Relaxed structures: Ta2V3W

One point defect at a time was put into Ta2V3W: Ta-on-V antisite; V-on-W antisite; Ta-on-W antisite. The perfect cell has 24 atoms. Its lattice was held, and the atoms relaxed.

A neutral Ta-on-V antisite in Ta2V3W (R-3m), 24-atom cell, relaxed in r2SCAN:
{"group": "C2/m", "cell": {"a": 10.189, "b": 10.147, "c": 7.19, "beta": 90.33}, "sites": [["Ta", "2b", 0, 0.5, 0], ["Ta", "4i", 0.1245, 0, 0.6235], ["Ta", "4i", 0.1266, 0.5, 0.6229], ["Ta", "8j", 0.1252, 0.249, 0.8743], ["V", "2a", 0, 0, 0], ["V", "4f", 0.25, 0.25, 0.5], ["V", "8j", 0.1244, 0.1248, 0.2511], ["V", "8j", 0.1283, 0.3733, 0.2545], ["W", "4h", 0, 0.2497, 0.5], ["W", "4i", 0.2451, 0, 0.9991]]}

A neutral Ta-on-V antisite in Ta2V3W (R-3m), 24-atom cell, relaxed in PBEsol:
{"group": "C2/m", "cell": {"a": 10.14, "b": 10.073, "c": 7.147, "beta": 90.54}, "sites": [["Ta", "2b", 0, 0.5, 0], ["Ta", "4i", 0.1245, 0, 0.6235], ["Ta", "4i", 0.1267, 0.5, 0.6228], ["Ta", "8j", 0.1252, 0.249, 0.8743], ["V", "2a", 0, 0, 0], ["V", "4f", 0.25, 0.25, 0.5], ["V", "8j", 0.1244, 0.1248, 0.251], ["V", "8j", 0.1285, 0.3733, 0.2546], ["W", "4h", 0, 0.2498, 0.5], ["W", "4i", 0.245, 0, 0.999]]}

A neutral Ta-on-V antisite in Ta2V3W (R-3m), 24-atom cell, relaxed in r2SCAN+D3(BJ)-ATM:
{"group": "C2/m", "cell": {"a": 10.162, "b": 10.119, "c": 7.17, "beta": 90.35}, "sites": [["Ta", "2b", 0, 0.5, 0], ["Ta", "4i", 0.1246, 0, 0.6235], ["Ta", "4i", 0.1266, 0.5, 0.6228], ["Ta", "8j", 0.1252, 0.249, 0.8743], ["V", "2a", 0, 0, 0], ["V", "4f", 0.25, 0.25, 0.5], ["V", "8j", 0.1244, 0.1248, 0.2511], ["V", "8j", 0.1282, 0.3734, 0.2545], ["W", "4h", 0, 0.2497, 0.5], ["W", "4i", 0.2451, 0, 0.9992]]}

A neutral V-on-W antisite in Ta2V3W (R-3m), 24-atom cell, relaxed in r2SCAN:
{"group": "R-3m", "cell": {"a": 10.147, "c": 12.505}, "sites": [["Ta", "6c", 0, 0, 0.3755], ["Ta", "18h", 0.0011, 0.5006, 0.6247], ["V", "3a", 0, 0, 0], ["V", "18g", 0, 0.2505, 0.5], ["V", "18h", 0.0823, 0.1647, 0.1651], ["W", "9e", 0, 0.5, 0]]}

A neutral V-on-W antisite in Ta2V3W (R-3m), 24-atom cell, relaxed in PBEsol:
{"group": "R-3m", "cell": {"a": 10.073, "c": 12.46}, "sites": [["Ta", "6c", 0, 0, 0.3755], ["Ta", "18h", 0.0011, 0.5005, 0.6247], ["V", "3a", 0, 0, 0], ["V", "18g", 0, 0.2506, 0.5], ["V", "18h", 0.0823, 0.1646, 0.1648], ["W", "9e", 0, 0.5, 0]]}

A neutral V-on-W antisite in Ta2V3W (R-3m), 24-atom cell, relaxed in r2SCAN+D3(BJ)-ATM:
{"group": "R-3m", "cell": {"a": 10.119, "c": 12.472}, "sites": [["Ta", "6c", 0, 0, 0.3755], ["Ta", "18h", 0.0012, 0.5006, 0.6247], ["V", "3a", 0, 0, 0], ["V", "18g", 0, 0.2506, 0.5], ["V", "18h", 0.0823, 0.1646, 0.1651], ["W", "9e", 0, 0.5, 0]]}

A neutral Ta-on-W antisite in Ta2V3W (R-3m), 24-atom cell, relaxed in r2SCAN:
{"group": "R-3m", "cell": {"a": 10.147, "c": 12.505}, "sites": [["Ta", "3a", 0, 0, 0], ["Ta", "6c", 0, 0, 0.3758], ["Ta", "18h", 0.0012, 0.5006, 0.3755], ["V", "18g", 0, 0.2494, 0.5], ["V", "18h", 0.0837, 0.1675, 0.1685], ["W", "9e", 0, 0.5, 0]]}

A neutral Ta-on-W antisite in Ta2V3W (R-3m), 24-atom cell, relaxed in PBEsol:
{"group": "R-3m", "cell": {"a": 10.073, "c": 12.46}, "sites": [["Ta", "3a", 0, 0, 0], ["Ta", "6c", 0, 0, 0.3758], ["Ta", "18h", 0.0013, 0.5007, 0.3756], ["V", "18g", 0, 0.2495, 0.5], ["V", "18h", 0.0837, 0.1674, 0.1683], ["W", "9e", 0, 0.5, 0]]}

A neutral Ta-on-W antisite in Ta2V3W (R-3m), 24-atom cell, relaxed in r2SCAN+D3(BJ)-ATM:
{"group": "R-3m", "cell": {"a": 10.119, "c": 12.472}, "sites": [["Ta", "3a", 0, 0, 0], ["Ta", "6c", 0, 0, 0.3758], ["Ta", "18h", 0.0012, 0.5006, 0.3756], ["V", "18g", 0, 0.2494, 0.5], ["V", "18h", 0.0837, 0.1675, 0.1684], ["W", "9e", 0, 0.5, 0]]}
